Relaxed structures: BP

Films of BP with (110) faces were cut to different thicknesses. Each has the bulk's composition, and bare surfaces. The in-plane lattice was held at the bulk's, and all atoms relaxed.

The (110) surface of BP (F-43m), 8.0 Å film, relaxed in PBEsol (GPAW):
10
Lattice="3.198 0 0 0 4.5226 0 0 0 19.3938" pbc="T T F"
P 0 1.119 6.349
B 1.599 2.06 6.839
B 0 0.066 8.082
P 1.599 3.482 8.088
P 0 1.189 9.697
B 1.599 2.317 9.697
B 0 0.066 11.311
P 1.599 3.482 11.306
B 1.599 2.06 12.555
P 0 1.119 13.044
